Relaxed structures: ScTaGa

In ScTaGa, a fraction x of the Sc atoms was replaced by Hf. Every composition used one cell of 12 atoms with 4 of these sites, and the atoms and the lattice relaxed.

ScTaGa (P4/nmm), relaxed in SG4 (VASP):
{"group": "P4/nmm", "origin": 2, "cell": {"a": 3.905, "c": 7.466}, "sites": [["Ga", "2c", 0.25, 0.25, 0.267], ["Sc", "2c", 0.25, 0.25, 0.657], ["Ta", "2a", 0.25, 0.75, 0]]}

ScTaGa (P4/nmm), relaxed in HSE06 (our DFT code):
{"group": "P4/nmm", "origin": 2, "cell": {"a": 3.941, "c": 7.518}, "sites": [["Ga", "2c", 0.25, 0.25, 0.7342], ["Sc", "2c", 0.25, 0.25, 0.34], ["Ta", "2a", 0.25, 0.75, 0]]}

HfSc3Ta4Ga4 (I4mm), relaxed in PBEsol (our DFT code):
{"group": "I4mm", "cell": {"a": 5.507, "c": 14.807}, "sites": [["Ga", "2a", 0, 0, 0.1146], ["Ga", "2a", 0, 0, 0.6158], ["Ga", "4b", 0, 0.5, 0.3856], ["Hf", "2a", 0, 0, 0.9185], ["Sc", "2a", 0, 0, 0.4228], ["Sc", "4b", 0, 0.5, 0.0773], ["Ta", "8c", 0.2499, 0.2499, 0.7506]]}

HfScTa2Ga2 (Imma), relaxed in PBEsol (our DFT code):
{"group": "Imma", "cell": {"a": 5.481, "b": 5.485, "c": 14.778}, "sites": [["Ga", "4e", 0, 0.25, 0.1139], ["Ga", "4e", 0, 0.25, 0.6147], ["Hf", "4e", 0, 0.25, 0.922], ["Sc", "4e", 0, 0.25, 0.4244], ["Ta", "8g", 0.25, 0, 0.25]]}

HfScTa2Ga2 (Imma), relaxed in SG4 (VASP):
{"group": "Imma", "cell": {"a": 5.49, "b": 5.494, "c": 14.791}, "sites": [["Ga", "4e", 0, 0.25, 0.3859], ["Ga", "4e", 0, 0.25, 0.885], ["Hf", "4e", 0, 0.25, 0.578], ["Sc", "4e", 0, 0.25, 0.0753], ["Ta", "8g", 0.25, 0, 0.25]]}

HfScTa2Ga2 (Imma), relaxed in HSE06 (our DFT code):
{"group": "Imma", "cell": {"a": 5.542, "b": 5.55, "c": 14.895}, "sites": [["Ga", "4e", 0, 0.25, 0.3855], ["Ga", "4e", 0, 0.25, 0.8844], ["Hf", "4e", 0, 0.25, 0.5795], ["Sc", "4e", 0, 0.25, 0.0768], ["Ta", "8g", 0.25, 0.0001, 0.25]]}

Hf3ScTa4Ga4 (I4mm), relaxed in PBEsol (our DFT code):
{"group": "I4mm", "cell": {"a": 5.457, "c": 14.774}, "sites": [["Ga", "2a", 0, 0, 0.3861], ["Ga", "2a", 0, 0, 0.8861], ["Ga", "4b", 0, 0.5, 0.1147], ["Hf", "2a", 0, 0, 0.5744], ["Hf", "4b", 0, 0.5, 0.4242], ["Sc", "2a", 0, 0, 0.0737], ["Ta", "8c", 0.25, 0.25, 0.2505]]}

HfTaGa (P4/nmm), relaxed in SG4 (VASP):
{"group": "P4/nmm", "origin": 2, "cell": {"a": 3.842, "c": 7.4}, "sites": [["Ga", "2c", 0.25, 0.25, 0.2702], ["Hf", "2c", 0.25, 0.25, 0.6462], ["Ta", "2a", 0.25, 0.75, 0]]}
